Pb5ZnS5Se (P3m1)

Pb5ZnS5Se was built from Pb5SnS5Se (P3m1; itself made from PbS by substitution) by replacing Sn by Zn.

HSE06: hybrid DFT (our DFT code), gave the structure
r2SCAN: meta-GGA DFT (our DFT code), relaxed for itself
PET-OMAD-S: machine-learned potential, relaxed for itself

Computing times, on virtual CPUs of a shared AMD EPYC server
Method | k-points | One run
HSE06 (our DFT code) | 4×4×1 | 74 s on 1 CPU
r2SCAN (our DFT code) | 7×7×1 | 45 s on 1 CPU
TASK (VASP) | 7×7×1 | not given
HISS (our DFT code) | 4×4×1 | 1.7 min on 1 CPU
PET-OMAD-S | n/a | under 1 s on 1 CPU
One run is the wall time to compute the 12-atom cell from scratch, at fixed geometry with those k-points, plus any analysis of its bands, orbitals and charges, which differs between methods. Semilocal runs correct the energies, forces and stresses of HSE06 (our DFT code) and HISS (our DFT code) for a coarse k-mesh, and a single run's time leaves them out.

A machine-learned potential finds that this structure, once disturbed, distorts and gains at least 46 meV per atom. Spin-orbit coupling is left out of the properties listed below, though the crystal holds Pb. The formation energy's elemental references include the S8 molecule. The HSE06 k-mesh is coarse, which can put its gap about 0.05 eV off. A review of the runs doubts the band gap from PBEsol (our DFT code) and AM05 (SIESTA), as this method may have relaxed the cell to another structure than the given one.

The crystal is trigonal (P3m1). Its primitive cell in extended XYZ format, in Å:
12
Lattice="2.0657 -3.5779 0 2.0657 3.5779 0 0 0 20.777" pbc="T T T"
S 0 0 4.93
S 2.066 1.193 8.506
S 2.066 -1.193 12.08
S 0 0 15.653
S 2.066 1.193 19.228
Se 2.066 -1.193 1.177
Zn 0 0 0.116
Pb 2.066 1.193 3.372
Pb 2.066 -1.193 6.943
Pb 0 0 10.518
Pb 2.066 1.193 14.092
Pb 2.066 -1.193 17.658

Band gap (eV): HSE06 gives 0.96, r2SCAN gives 0.74
Formation energy (eV/atom): HSE06 gives −0.548, r2SCAN gives −0.644, PET-OMAD-S gives −0.515
Volume per atom (Å³): HSE06 gives 25.59, r2SCAN gives 25.55, PET-OMAD-S gives 24.32
Harmonic-mean electron mass (m_e): r2SCAN gives 0.285

In HSE06 the gap is indirect. PBEsol in our DFT code disagrees on the band gap, giving 0.08 eV. Local-orbital AM05 in the program SIESTA disagrees on the band gap, giving 0.21 eV.

At 0 K, HSE06 finds it unstable, with imaginary vibration at the zone centre (down to 45i cm⁻¹).